Relaxed structures from a DFT study of Zr on Si's site in Si (Fd-3m); neutral, Zr relaxed off the site

They can include metastable forms, forms that only their symmetry keeps from distorting, and reference structures, such as a clean host or a free molecule. Many lattices were held, and may come from another functional.

A supercell with the defect (63 Si and 1 Zr atoms), relaxed in r2SCAN:
64
Lattice="0 0 10.8796 0 -10.8796 0 10.8796 0 0" pbc="T T T"
Si 8.773 -7.397 0.649
Si 3.482 -2.107 0.649
Si 8.838 -2.042 0.616
Si 6.116 -10.193 0.674
Si 3.309 -7.57 0.669
Si 0.687 -4.764 0.674
Si 6.092 -4.788 0.668
Zr 0.146 -10.733 1.215
Si 4.767 -8.82 2.037
Si 2.059 -6.113 2.037
Si 7.459 -6.075 2.04
Si 4.804 -3.421 2.04
Si 10.228 -3.366 2.012
Si 7.513 -0.652 2.012
Si 10.107 -8.554 2.134
Si 2.326 -0.773 2.134
Si 8.838 -10.135 3.402
Si 6.123 -7.461 3.398
Si 3.419 -4.757 3.398
Si 8.856 -4.727 3.384
Si 0.744 -2.042 3.402
Si 6.153 -2.023 3.384
Si 3.482 -10.168 3.467
Si 0.712 -7.397 3.467
Si 10.228 -0.652 4.727
Si 2.046 -8.833 4.774
Si 7.455 -8.822 4.786
Si 4.756 -6.123 4.776
Si 10.2 -6.075 4.782
Si 2.057 -3.425 4.786
Si 7.489 -3.391 4.752
Si 4.804 -0.679 4.781
Si 0.687 -10.193 6.124
Si 6.092 -10.187 6.148
Si 3.396 -7.483 6.148
Si 8.842 -7.461 6.118
Si 0.693 -4.788 6.148
Si 6.125 -4.755 6.115
Si 3.419 -2.038 6.118
Si 8.856 -2.023 6.087
Si 10.2 -3.421 7.436
Si 7.459 -0.679 7.436
Si 4.706 -8.862 7.534
Si 10.204 -8.821 7.474
Si 2.017 -6.173 7.534
Si 7.464 -6.124 7.484
Si 4.756 -3.415 7.484
Si 2.059 -0.676 7.474
Si 8.773 -10.168 8.758
Si 6.092 -7.483 8.844
Si 3.396 -4.788 8.844
Si 8.842 -4.757 8.821
Si 0.712 -2.106 8.758
Si 6.122 -2.038 8.821
Si 3.309 -10.188 8.931
Si 0.692 -7.57 8.931
Si 10.106 -0.773 9.915
Si 7.467 -8.834 10.194
Si 4.706 -6.173 10.223
Si 10.203 -6.113 10.181
Si 2.046 -3.413 10.194
Si 7.454 -3.425 10.183
Si 4.767 -0.676 10.181
Si 1.809 -9.07 10.431

A supercell with the defect (215 Si and 1 Zr atoms), relaxed in r2SCAN:
216
Lattice="0 0 16.3194 0 -16.3194 0 16.3194 0 0" pbc="T T T"
Si 14.287 -2.033 0.62
Si 6.116 -15.645 0.685
Si 11.555 -15.631 0.671
Si 3.31 -13.01 0.679
Si 8.834 -12.919 0.678
Si 14.198 -12.827 0.655
Si 0.675 -10.204 0.685
Si 6.09 -10.229 0.682
Si 11.526 -10.166 0.675
Si 3.401 -7.486 0.678
Si 8.829 -7.491 0.675
Si 14.28 -7.478 0.678
Si 0.689 -4.765 0.671
Si 6.154 -4.794 0.675
Si 11.556 -4.764 0.671
Si 3.493 -2.122 0.655
Si 8.842 -2.04 0.678
Zr 0.167 -16.153 1.193
Si 4.766 -14.268 2.042
Si 10.196 -14.275 2.039
Si 2.051 -11.553 2.042
Si 7.48 -11.556 2.044
Si 12.867 -11.504 2.041
Si 4.763 -8.838 2.044
Si 10.188 -8.819 2.044
Si 15.639 -8.836 2.041
Si 2.044 -6.123 2.039
Si 7.5 -6.131 2.044
Si 12.929 -6.106 2.034
Si 4.814 -3.452 2.041
Si 10.212 -3.39 2.034
Si 15.666 -3.371 2.013
Si 7.483 -0.68 2.041
Si 12.948 -0.653 2.013
Si 15.546 -13.983 2.133
Si 2.336 -0.773 2.133
Si 8.842 -15.637 3.4
Si 14.287 -15.58 3.392
Si 6.126 -12.915 3.403
Si 11.55 -12.907 3.397
Si 3.405 -10.194 3.403
Si 8.839 -10.193 3.401
Si 14.276 -10.189 3.403
Si 0.682 -7.478 3.4
Si 6.127 -7.481 3.401
Si 11.566 -7.467 3.396
Si 3.413 -4.77 3.397
Si 8.853 -4.754 3.396
Si 14.295 -4.735 3.384
Si 0.74 -2.033 3.392
Si 6.131 -2.043 3.403
Si 11.585 -2.025 3.384
Si 3.493 -15.615 3.482
Si 0.705 -12.827 3.482
Si 15.666 -0.653 4.731
Si 2.047 -14.271 4.773
Si 7.484 -14.277 4.765
Si 12.91 -14.256 4.77
Si 4.762 -11.557 4.763
Si 10.194 -11.553 4.767
Si 15.638 -11.504 4.812
Si 2.042 -8.835 4.765
Si 7.479 -8.84 4.767
Si 12.919 -8.828 4.761
Si 4.766 -6.125 4.767
Si 10.205 -6.114 4.76
Si 15.645 -6.106 4.75
Si 2.063 -3.409 4.77
Si 7.491 -3.4 4.761
Si 12.929 -3.39 4.75
Si 4.814 -0.681 4.812
Si 10.212 -0.673 4.75
Si 0.689 -15.631 6.124
Si 11.556 -15.631 6.123
Si 3.407 -12.913 6.131
Si 8.837 -12.915 6.126
Si 14.283 -12.907 6.129
Si 6.119 -10.201 6.127
Si 11.56 -10.192 6.119
Si 3.405 -7.483 6.126
Si 8.843 -7.477 6.119
Si 14.283 -7.467 6.114
Si 0.689 -4.764 6.123
Si 6.127 -4.76 6.119
Si 11.567 -4.753 6.112
Si 3.413 -2.037 6.129
Si 8.853 -2.037 6.114
Si 14.295 -2.025 6.094
Si 6.154 -15.635 6.154
Si 0.685 -10.166 6.154
Si 4.764 -14.278 7.49
Si 10.191 -14.275 7.489
Si 15.64 -14.275 7.483
Si 2.04 -11.555 7.49
Si 7.473 -11.561 7.491
Si 12.913 -11.553 7.485
Si 4.758 -8.846 7.491
Si 10.198 -8.838 7.482
Si 15.635 -8.819 7.492
Si 2.044 -6.128 7.489
Si 7.481 -6.121 7.482
Si 12.92 -6.114 7.474
Si 4.766 -3.406 7.485
Si 10.205 -3.399 7.474
Si 15.645 -3.39 7.467
Si 2.044 -0.679 7.483
Si 7.5 -0.684 7.492
Si 12.929 -0.673 7.467
Si 3.401 -15.638 8.845
Si 14.28 -15.637 8.838
Si 0.682 -12.919 8.845
Si 11.553 -12.915 8.843
Si 8.837 -10.199 8.842
Si 14.278 -10.193 8.84
Si 6.121 -7.483 8.842
Si 11.56 -7.477 8.836
Si 3.405 -4.766 8.843
Si 8.843 -4.76 8.836
Si 14.283 -4.754 8.826
Si 0.682 -2.04 8.838
Si 6.127 -2.042 8.84
Si 11.566 -2.037 8.826
Si 8.829 -15.635 8.85
Si 6.113 -12.92 8.856
Si 3.4 -10.207 8.856
Si 0.685 -7.491 8.85
Si 2.036 -14.283 10.208
Si 7.458 -14.285 10.221
Si 12.914 -14.277 10.195
Si 4.747 -11.571 10.223
Si 10.189 -11.561 10.206
Si 15.636 -11.556 10.199
Si 2.033 -8.86 10.221
Si 7.474 -8.845 10.205
Si 12.912 -8.84 10.2
Si 4.758 -6.13 10.206
Si 10.198 -6.121 10.198
Si 15.635 -6.131 10.179
Si 2.042 -3.405 10.195
Si 7.479 -3.407 10.2
Si 12.919 -3.4 10.189
Si 4.763 -0.683 10.199
Si 10.188 -0.684 10.179
Si 15.639 -0.68 10.196
Si 11.526 -15.635 11.525
Si 0.685 -4.794 11.525
Si 14.276 -2.043 11.548
Si 0.675 -15.645 11.563
Si 6.09 -15.642 11.589
Si 3.386 -12.934 11.589
Si 8.823 -12.92 11.566
Si 14.276 -12.915 11.553
Si 0.678 -10.229 11.589
Si 6.113 -10.207 11.566
Si 11.552 -10.201 11.56
Si 3.4 -7.497 11.566
Si 8.837 -7.483 11.559
Si 14.278 -7.48 11.552
Si 6.119 -4.768 11.56
Si 11.56 -4.76 11.552
Si 3.405 -2.044 11.553
Si 8.839 -2.042 11.552
Si 10.189 -14.278 12.915
Si 15.637 -14.268 12.914
Si 7.457 -11.571 12.932
Si 12.917 -11.557 12.917
Si 4.747 -8.862 12.932
Si 10.189 -8.846 12.922
Si 15.636 -8.838 12.916
Si 2.04 -6.13 12.915
Si 7.473 -6.13 12.922
Si 12.913 -6.125 12.913
Si 15.638 -3.452 12.865
Si 4.762 -3.402 12.917
Si 10.194 -3.406 12.913
Si 2.051 -0.682 12.914
Si 7.48 -0.683 12.916
Si 12.867 -0.681 12.865
Si 4.705 -14.309 12.974
Si 2.01 -11.614 12.974
Si 14.198 -15.615 14.186
Si 0.705 -2.122 14.186
Si 8.834 -15.638 14.279
Si 6.091 -12.934 14.293
Si 11.548 -12.913 14.272
Si 3.386 -10.229 14.293
Si 8.823 -10.207 14.279
Si 14.276 -10.194 14.275
Si 0.682 -7.486 14.279
Si 6.113 -7.497 14.279
Si 11.553 -7.483 14.274
Si 3.407 -4.771 14.272
Si 8.837 -4.766 14.274
Si 14.283 -4.77 14.266
Si 6.126 -2.044 14.275
Si 11.55 -2.037 14.266
Si 3.31 -15.639 14.369
Si 0.681 -13.01 14.369
Si 15.546 -0.773 15.343
Si 7.471 -14.283 15.643
Si 12.906 -14.271 15.632
Si 10.189 -11.555 15.639
Si 15.637 -11.553 15.628
Si 7.458 -8.86 15.646
Si 2.036 -8.848 15.643
Si 12.914 -8.835 15.637
Si 4.764 -6.13 15.639
Si 10.191 -6.128 15.635
Si 15.64 -6.123 15.635
Si 2.047 -3.413 15.632
Si 7.484 -3.405 15.637
Si 12.91 -3.409 15.617
Si 4.766 -0.682 15.628
Si 10.196 -0.679 15.635
Si 4.705 -11.614 15.67
Si 1.819 -14.5 15.861

A supercell with the defect (63 Si and 1 Zr atoms), relaxed in HSE06 with r2SCAN's correction to the forces for the k-mesh:
64
Lattice="0 0 10.8634 0 -10.8634 0 10.8634 0 0" pbc="T T T"
Si 8.756 -7.388 0.647
Si 3.476 -2.109 0.647
Si 8.823 -2.042 0.613
Si 6.104 -10.182 0.674
Si 3.297 -7.568 0.667
Si 0.683 -4.761 0.674
Si 6.079 -4.785 0.668
Zr 0.136 -10.729 1.222
Si 4.755 -8.808 2.037
Si 2.053 -6.106 2.036
Si 7.444 -6.067 2.04
Si 4.794 -3.416 2.041
Si 10.208 -3.361 2.012
Si 7.5 -0.651 2.012
Si 10.092 -8.54 2.129
Si 2.321 -0.766 2.126
Si 8.823 -10.12 3.397
Si 6.112 -7.453 3.394
Si 3.412 -4.753 3.394
Si 8.841 -4.722 3.379
Si 0.744 -2.041 3.397
Si 6.143 -2.023 3.379
Si 3.477 -10.154 3.465
Si 0.71 -7.388 3.465
Si 7.473 -3.387 4.747
Si 10.209 -0.651 4.721
Si 2.038 -8.822 4.77
Si 7.438 -8.81 4.783
Si 4.744 -6.116 4.772
Si 10.18 -6.067 4.777
Si 2.051 -3.422 4.782
Si 4.794 -0.681 4.777
Si 0.683 -10.182 6.117
Si 6.079 -10.175 6.142
Si 3.389 -7.476 6.141
Si 8.826 -7.453 6.109
Si 0.689 -4.785 6.142
Si 6.114 -4.751 6.107
Si 3.412 -2.038 6.109
Si 8.842 -2.023 6.077
Si 10.18 -3.416 7.427
Si 7.444 -0.681 7.427
Si 4.692 -8.851 7.528
Si 10.184 -8.808 7.466
Si 2.009 -6.169 7.528
Si 7.448 -6.116 7.476
Si 4.744 -3.412 7.476
Si 2.053 -0.677 7.466
Si 8.756 -10.154 8.744
Si 0.71 -2.108 8.744
Si 6.08 -7.476 8.832
Si 3.389 -4.785 8.832
Si 8.827 -4.753 8.808
Si 6.112 -2.038 8.808
Si 3.298 -10.175 8.923
Si 0.69 -7.568 8.923
Si 10.094 -0.766 9.901
Si 7.45 -8.823 10.182
Si 4.692 -6.169 10.211
Si 10.184 -6.106 10.167
Si 2.038 -3.411 10.182
Si 7.438 -3.423 10.17
Si 4.755 -0.677 10.167
Si 1.792 -9.07 10.429

A supercell with the defect (63 Si and 1 Zr atoms), relaxed in PBEsol with r2SCAN's correction to the forces for the k-mesh:
64
Lattice="0 0 10.8716 0 -10.8716 0 10.8716 0 0" pbc="T T T"
Si 8.764 -7.389 0.639
Si 3.484 -2.109 0.639
Si 8.836 -2.037 0.596
Si 6.11 -10.188 0.673
Si 3.272 -7.602 0.656
Si 0.686 -4.764 0.673
Si 6.074 -4.799 0.667
Zr 0.064 -10.809 1.295
Si 4.76 -8.806 2.031
Si 2.063 -6.11 2.031
Si 7.456 -6.068 2.043
Si 4.802 -3.413 2.043
Si 10.226 -3.347 2.004
Si 7.522 -0.644 2.004
Si 10.123 -8.544 2.108
Si 2.326 -0.747 2.108
Si 8.836 -10.11 3.395
Si 6.12 -7.455 3.396
Si 3.418 -4.754 3.396
Si 8.856 -4.713 3.374
Si 0.763 -2.037 3.395
Si 6.16 -2.017 3.374
Si 3.484 -10.153 3.466
Si 0.72 -7.389 3.466
Si 7.483 -3.387 4.748
Si 10.226 -0.644 4.708
Si 2.043 -8.827 4.775
Si 7.439 -8.817 4.792
Si 4.75 -6.12 4.776
Si 10.187 -6.068 4.774
Si 2.053 -3.431 4.792
Si 4.802 -0.682 4.774
Si 0.686 -10.188 6.121
Si 3.393 -7.48 6.148
Si 8.834 -7.455 6.111
Si 6.122 -4.751 6.109
Si 3.418 -2.039 6.111
Si 8.856 -2.017 6.07
Si 6.074 -10.181 6.156
Si 0.692 -4.799 6.156
Si 10.187 -3.413 7.429
Si 7.456 -0.682 7.429
Si 4.681 -8.86 7.55
Si 10.199 -8.806 7.471
Si 2.01 -6.189 7.55
Si 7.454 -6.12 7.481
Si 4.75 -3.416 7.481
Si 2.063 -0.671 7.471
Si 8.764 -10.153 8.746
Si 0.72 -2.109 8.746
Si 6.082 -7.48 8.838
Si 3.393 -4.791 8.838
Si 8.834 -4.754 8.812
Si 6.12 -2.039 8.812
Si 3.272 -10.171 8.959
Si 0.703 -7.602 8.959
Si 10.123 -0.747 9.905
Si 7.456 -8.827 10.188
Si 4.681 -6.189 10.221
Si 10.199 -6.11 10.167
Si 2.043 -3.414 10.188
Si 7.439 -3.431 10.177
Si 4.76 -0.671 10.167
Si 1.722 -9.148 10.508
